Al8Te3Se2S3 (P4mm)

Al8Te3Se2S3 was derived from In8Te3Se2S3 (P4mm; itself made from InTe by substitution) by replacing In by Al.

Structure relaxed by PBE in the program VASP. Relaxed separately: the machine-learned potential SevenNet-0.

Computing times, on virtual CPUs of a shared server
Method | k-points | One run
PBE (VASP) | 9×9×1 | 4.8 min on 1 CPU
SevenNet-0 | n/a | under 1 s on 1 CPU
One run is the wall time to compute the 16-atom cell from scratch, at fixed geometry with those k-points, plus any analysis of its bands, orbitals and charges, which differs between methods.

An atom moved by 3.2 Å as the cell relaxed, so its bonds may not be those that it was built with. The cell's proportions changed by 24% as it relaxed. A machine-learned potential finds that this structure, once disturbed, distorts and gains at least 168 meV per atom. The density of states is a broadened average over interpolated bands, and can be 20% or more from the value at the Fermi level itself. The formation energy's elemental references include the S8 molecule.

Method | Formation energy (eV/atom) | Volume per atom (Å³) | Density of states within 0.4 eV of E_F (states/eV per atom)
PBE | −0.196 | 25.90 | 0.29
SevenNet-0 | −0.189 | 26.21 | n/a

It has no band gap in PBE.

At 0 K, SevenNet-0 finds it unstable, with imaginary vibration at the zone centre (down to 33i cm⁻¹).

data_Al8Te3Se2S3
_symmetry_space_group_name_H-M 'P4mm'
_symmetry_Int_Tables_number 99
_cell_length_a 3.393
_cell_length_b 3.393
_cell_length_c 35.997
_cell_angle_alpha 90
_cell_angle_beta 90
_cell_angle_gamma 90
loop_
_atom_site_label
_atom_site_fract_x
_atom_site_fract_y
_atom_site_fract_z
S1 0.5 0.5 0.0555
S2 0.5 0.5 0.3211
S3 0.5 0.5 0.5786
Se1 0.5 0.5 0.8148
Se2 0.5 0.5 0.9346
Al1 0 0 0.9627
Al2 0 0 0.0352
Al3 0 0 0.2294
Al4 0 0 0.302
Al5 0 0 0.5977
Al6 0 0 0.6706
Al7 0 0 0.7792
Al8 0 0 0.868
Te1 0.5 0.5 0.1901
Te2 0.5 0.5 0.4501
Te3 0.5 0.5 0.7104